Relaxed structures: NbMoSe2Te2

Hydrostatic pressure was applied to NbMoSe2Te2. The atoms and the lattice relaxed at each pressure.

NbMoSe2Te2 (P-6m2), at 1.5 GPa, relaxed in PBE+D3(BJ) (VASP):
{"group": "P-6m2", "cell": {"a": 3.369, "c": 13.248}, "sites": [["Mo", "1a", 0, 0, 0], ["Nb", "1d", "1/3", "2/3", 0.5], ["Se", "2h", "1/3", "2/3", 0.1239], ["Te", "2g", 0, 0, 0.3507]]}

NbMoSe2Te2 (P-6m2), at 3 GPa, relaxed in PBE+D3(BJ) (VASP):
{"group": "P-6m2", "cell": {"a": 3.34, "c": 13.133}, "sites": [["Mo", "1a", 0, 0, 0], ["Nb", "1d", "1/3", "2/3", 0.5], ["Se", "2h", "1/3", "2/3", 0.1254], ["Te", "2g", 0, 0, 0.3484]]}

NbMoSe2Te2 (P-6m2), at 4.5 GPa, relaxed in PBE+D3(BJ) (VASP):
{"group": "P-6m2", "cell": {"a": 3.315, "c": 13.043}, "sites": [["Mo", "1a", 0, 0, 0], ["Nb", "1d", "1/3", "2/3", 0.5], ["Se", "2h", "1/3", "2/3", 0.1266], ["Te", "2g", 0, 0, 0.3465]]}
